Relaxed structures: Co4GaAl3

In Co4GaAl3, one Al atom in 12 (site 2 of 2) was replaced by Fe or Ge. All runs used one cell of 32 atoms, in which the atoms and the lattice relaxed.

Co4GaAl3 (Pmmm), relaxed in r2SCAN+rVV10:
{"group": "Pmmm", "cell": {"a": 2.825, "b": 3.989, "c": 7.974}, "sites": [["Al", "1h", 0.5, 0.5, 0.5], ["Al", "2s", 0.5, 0, 0.2517], ["Co", "1a", 0, 0, 0], ["Co", "1c", 0, 0, 0.5], ["Co", "2r", 0, 0.5, 0.2502], ["Ga", "1f", 0.5, 0.5, 0]]}

Fe substituting for Al (site 2 of 2) in Co4GaAl3 (Pmmm), 1 in 12, spin-polarized, relaxed in r2SCAN (doubtful):
{"group": "Fmm2", "cell": {"a": 7.956, "b": 11.564, "c": 15.901}, "sites": [["Al", "4a", 0, 0, 0.2512], ["Al", "4a", 0, 0, 0.4991], ["Al", "4a", 0, 0, 0.7506], ["Al", "8b", 0.25, 0.25, 0.3752], ["Al", "8c", 0, 0.2498, 0.7511], ["Al", "8c", 0, 0.2498, 0.9991], ["Al", "8d", 0.2496, 0, 0.8756], ["Co", "8c", 0, 0.1244, 0.8751], ["Co", "8c", 0, 0.1246, 0.1252], ["Co", "8c", 0, 0.1248, 0.3746], ["Co", "8c", 0, 0.1248, 0.6255], ["Co", "16e", 0.2492, 0.1245, 0.9999], ["Co", "16e", 0.2499, 0.1249, 0.2499], ["Fe", "4a", 0, 0, 0.9997], ["Ga", "8b", 0.25, 0.25, 0.1246], ["Ga", "8d", 0.2494, 0, 0.124]]}

Fe substituting for Al (site 2 of 2) in Co4GaAl3 (Pmmm), 1 in 12, spin-polarized, relaxed in PBEsol:
{"group": "Fmm2", "cell": {"a": 7.978, "b": 11.337, "c": 15.963}, "sites": [["Al", "4a", 0, 0, 0.2511], ["Al", "4a", 0, 0, 0.4992], ["Al", "4a", 0, 0, 0.7506], ["Al", "8b", 0.25, 0.25, 0.3749], ["Al", "8c", 0, 0.2492, 0.9992], ["Al", "8c", 0, 0.2499, 0.751], ["Al", "8d", 0.2491, 0, 0.8755], ["Co", "8c", 0, 0.1243, 0.8756], ["Co", "8c", 0, 0.1246, 0.1247], ["Co", "8c", 0, 0.1249, 0.6251], ["Co", "8c", 0, 0.125, 0.375], ["Co", "16e", 0.2486, 0.1244, 0], ["Co", "16e", 0.25, 0.1248, 0.2498], ["Fe", "4a", 0, 0, 0.9997], ["Ga", "8b", 0.25, 0.25, 0.1249], ["Ga", "8d", 0.2486, 0, 0.1241]]}

Fe substituting for Al (site 2 of 2) in Co4GaAl3 (Pmmm), 1 in 12, spin-polarized, relaxed in r2SCAN+rVV10 (doubtful):
{"group": "Fmm2", "cell": {"a": 7.937, "b": 11.531, "c": 15.863}, "sites": [["Al", "4a", 0, 0, 0.2512], ["Al", "4a", 0, 0, 0.4992], ["Al", "4a", 0, 0, 0.7506], ["Al", "8b", 0.25, 0.25, 0.3752], ["Al", "8c", 0, 0.2498, 0.751], ["Al", "8c", 0, 0.2498, 0.9992], ["Al", "8d", 0.2496, 0, 0.8756], ["Co", "8c", 0, 0.1243, 0.8752], ["Co", "8c", 0, 0.1246, 0.1251], ["Co", "8c", 0, 0.1248, 0.3746], ["Co", "8c", 0, 0.1248, 0.6255], ["Co", "16e", 0.2492, 0.1245, 0.9999], ["Co", "16e", 0.2499, 0.1249, 0.2498], ["Fe", "4a", 0, 0, 0.9998], ["Ga", "8b", 0.25, 0.25, 0.1246], ["Ga", "8d", 0.2494, 0, 0.124]]}

Ge substituting for Al (site 2 of 2) in Co4GaAl3 (Pmmm), 1 in 12, relaxed in r2SCAN:
{"group": "Fmm2", "cell": {"a": 7.997, "b": 11.343, "c": 15.99}, "sites": [["Al", "4a", 0, 0, 0.2502], ["Al", "4a", 0, 0, 0.4991], ["Al", "4a", 0, 0, 0.7515], ["Al", "8b", 0.25, 0.25, 0.3753], ["Al", "8c", 0, 0.2468, 0.4991], ["Al", "8c", 0, 0.2498, 0.2508], ["Al", "8d", 0.2474, 0, 0.3737], ["Co", "8c", 0, 0.1231, 0.123], ["Co", "8c", 0, 0.1242, 0.8763], ["Co", "8c", 0, 0.1251, 0.3748], ["Co", "8c", 0, 0.1255, 0.6252], ["Co", "16e", 0.2473, 0.1235, 0], ["Co", "16e", 0.2499, 0.1255, 0.7502], ["Ga", "8b", 0.25, 0.25, 0.1248], ["Ga", "8d", 0.2463, 0, 0.627], ["Ge", "4a", 0, 0, 0.9983]]}

Ge substituting for Al (site 2 of 2) in Co4GaAl3 (Pmmm), 1 in 12, relaxed in PBEsol:
{"group": "Fmm2", "cell": {"a": 7.993, "b": 11.339, "c": 15.978}, "sites": [["Al", "4a", 0, 0, 0.2501], ["Al", "4a", 0, 0, 0.4992], ["Al", "4a", 0, 0, 0.7515], ["Al", "8b", 0.25, 0.25, 0.3754], ["Al", "8c", 0, 0.2467, 0.4992], ["Al", "8c", 0, 0.2498, 0.2507], ["Al", "8d", 0.2474, 0, 0.3737], ["Co", "8c", 0, 0.1229, 0.1229], ["Co", "8c", 0, 0.1241, 0.8764], ["Co", "8c", 0, 0.1251, 0.3748], ["Co", "8c", 0, 0.1256, 0.6252], ["Co", "16e", 0.247, 0.1233, 0.0002], ["Co", "16e", 0.2499, 0.1256, 0.75], ["Ga", "8b", 0.25, 0.25, 0.1247], ["Ga", "8d", 0.2462, 0, 0.6269], ["Ge", "4a", 0, 0, 0.9983]]}

Ge substituting for Al (site 2 of 2) in Co4GaAl3 (Pmmm), 1 in 12, relaxed in r2SCAN+rVV10:
{"group": "Fmm2", "cell": {"a": 7.977, "b": 11.319, "c": 15.951}, "sites": [["Al", "4a", 0, 0, 0.2502], ["Al", "4a", 0, 0, 0.4992], ["Al", "4a", 0, 0, 0.7515], ["Al", "8b", 0.25, 0.25, 0.3753], ["Al", "8c", 0, 0.2469, 0.4992], ["Al", "8c", 0, 0.2498, 0.2507], ["Al", "8d", 0.2475, 0, 0.3737], ["Co", "8c", 0, 0.1232, 0.1231], ["Co", "8c", 0, 0.1242, 0.8763], ["Co", "8c", 0, 0.1251, 0.3748], ["Co", "8c", 0, 0.1255, 0.6252], ["Co", "16e", 0.2474, 0.1235, 0], ["Co", "16e", 0.2499, 0.1255, 0.7502], ["Ga", "8b", 0.25, 0.25, 0.1248], ["Ga", "8d", 0.2464, 0, 0.6269], ["Ge", "4a", 0, 0, 0.9983]]}
